TiSnSe4 (P-3m1)

TiSnSe4 was built from SnSe2 (P-3m1) by making a 1 + 1 superlattice of Sn and Ge (0001) planes, then replacing Ge by Ti.

Method
The DFT code relaxed the cell in PBE+D3(BJ), with the DFT code's soft PAW datasets, plane waves to 420 eV, Gaussian smearing of 0.1 eV. That geometry also served for r2SCAN+D3(BJ)-ATM.

Computing times, on virtual CPUs of a shared Intel Xeon (Granite Rapids) server
Method | k-points | One run
PBE+D3(BJ) | 13×13×4 | 1.8 min on 1 CPU
r2SCAN+D3(BJ)-ATM | 13×13×4 | 2.2 min on 1 CPU
One run is the wall time to compute the 6-atom cell from scratch, at fixed geometry with those k-points, plus any analysis of its bands, orbitals and charges, which differs between methods.

The density of states is a broadened average over interpolated bands, and can be 20% or more from the value at the Fermi level itself.

Structure
The crystal is trigonal, P-3m1 (No. 164), with a = 3.683 Å, c = 11.866 Å. Its sites are Se 2d (2/3, 1/3, 0.3614), 2d (1/3, 2/3, 0.1240); Ti 1a (0, 0, 0); Sn 1b (0, 0, 1/2).

Properties
Formation energy (eV/atom): PBE+D3(BJ) gives −0.703
Volume per atom (Å³): PBE+D3(BJ) gives 23.23
Density of states at E_F (states/eV per atom): PBE+D3(BJ) gives 0.19, r2SCAN+D3(BJ)-ATM gives 0.07

It has no band gap in PBE+D3(BJ), and the states at the Fermi level are mainly Se p and Ti d.